Relaxed structures: PdSe2

Films of PdSe2 with (100) faces were cut to different thicknesses. Each has the bulk's composition, and bare surfaces. The in-plane lattice was held at the bulk's, and all atoms relaxed.

The (100) surface of PdSe2 (Pa-3), 6.3 Å film, relaxed in PBEsol:
12
Lattice="6.1505 0 0 0 6.1509 0 0 0 17.5728" pbc="T T F"
Se 2.31 3.846 6.471
Se 5.385 5.38 6.471
Pd 0.024 3.11 7.208
Pd 3.099 6.117 7.208
Se 0.741 0.714 7.683
Se 3.817 2.361 7.683
Se 0.741 3.79 9.89
Se 3.817 5.437 9.89
Pd 0.024 0.034 10.365
Pd 3.099 3.041 10.365
Se 2.31 0.771 11.102
Se 5.385 2.305 11.102

The (100) surface of PdSe2 (Pa-3), 9.5 Å film, relaxed in PBEsol:
18
Lattice="6.1505 0 0 0 6.1509 0 0 0 20.7231" pbc="T T F"
Se 2.194 3.825 6.507
Se 5.269 5.402 6.507
Pd 6.045 3.119 7.271
Pd 2.97 6.108 7.271
Se 0.591 0.691 7.778
Se 3.666 2.385 7.778
Se 0.703 3.785 9.708
Se 3.778 5.441 9.708
Pd 0 0 10.362
Pd 3.075 3.075 10.362
Se 2.372 0.71 11.015
Se 5.448 2.365 11.015
Se 2.484 3.766 12.945
Se 5.559 5.46 12.945
Pd 3.181 0.043 13.453
Pd 0.106 3.032 13.453
Se 0.882 0.749 14.216
Se 3.957 2.326 14.216

The (100) surface of PdSe2 (Pa-3), 12.6 Å film, relaxed in PBEsol:
24
Lattice="6.1505 0 0 0 6.1509 0 0 0 23.8734" pbc="T T F"
Se 2.242 3.835 6.521
Se 5.317 5.391 6.521
Pd 6.097 3.123 7.296
Pd 3.022 6.103 7.296
Se 0.651 0.699 7.781
Se 3.727 2.376 7.781
Se 0.775 3.766 9.723
Se 3.851 5.46 9.723
Pd 0.087 0.009 10.349
Pd 3.162 3.067 10.349
Se 2.447 0.703 11.083
Se 5.523 2.372 11.083
Se 2.447 3.779 12.791
Se 5.523 5.448 12.791
Pd 0.087 3.084 13.524
Pd 3.162 6.142 13.524
Se 0.775 0.691 14.15
Se 3.851 2.385 14.15
Se 0.651 3.775 16.092
Se 3.727 5.452 16.092
Pd 6.097 0.048 16.578
Pd 3.022 3.028 16.578
Se 2.242 0.759 17.352
Se 5.317 2.316 17.352

The (100) surface of PdSe2 (Pa-3), 15.8 Å film, relaxed in PBEsol:
30
Lattice="6.1505 0 0 0 6.1509 0 0 0 27.0237" pbc="T T F"
Se 2.161 3.839 6.558
Se 5.236 5.388 6.558
Pd 6.022 3.125 7.347
Pd 2.946 6.101 7.347
Se 0.573 0.696 7.82
Se 3.649 2.379 7.82
Se 0.717 3.774 9.753
Se 3.792 5.452 9.753
Pd 0.028 0.009 10.376
Pd 3.103 3.066 10.376
Se 2.386 0.71 11.102
Se 5.462 2.366 11.102
Se 2.375 3.764 12.792
Se 5.45 5.462 12.792
Pd 3.075 0 13.512
Pd 0 3.075 13.512
Se 0.7 0.689 14.232
Se 3.776 2.387 14.232
Se 0.689 3.785 15.921
Se 3.764 5.441 15.921
Pd 3.047 3.085 16.647
Pd 6.123 6.141 16.647
Se 2.358 0.699 17.27
Se 5.433 2.377 17.27
Se 2.502 3.772 19.204
Se 5.577 5.455 19.204
Pd 3.204 0.05 19.677
Pd 0.129 3.026 19.677
Se 0.914 0.763 20.466
Se 3.99 2.312 20.466
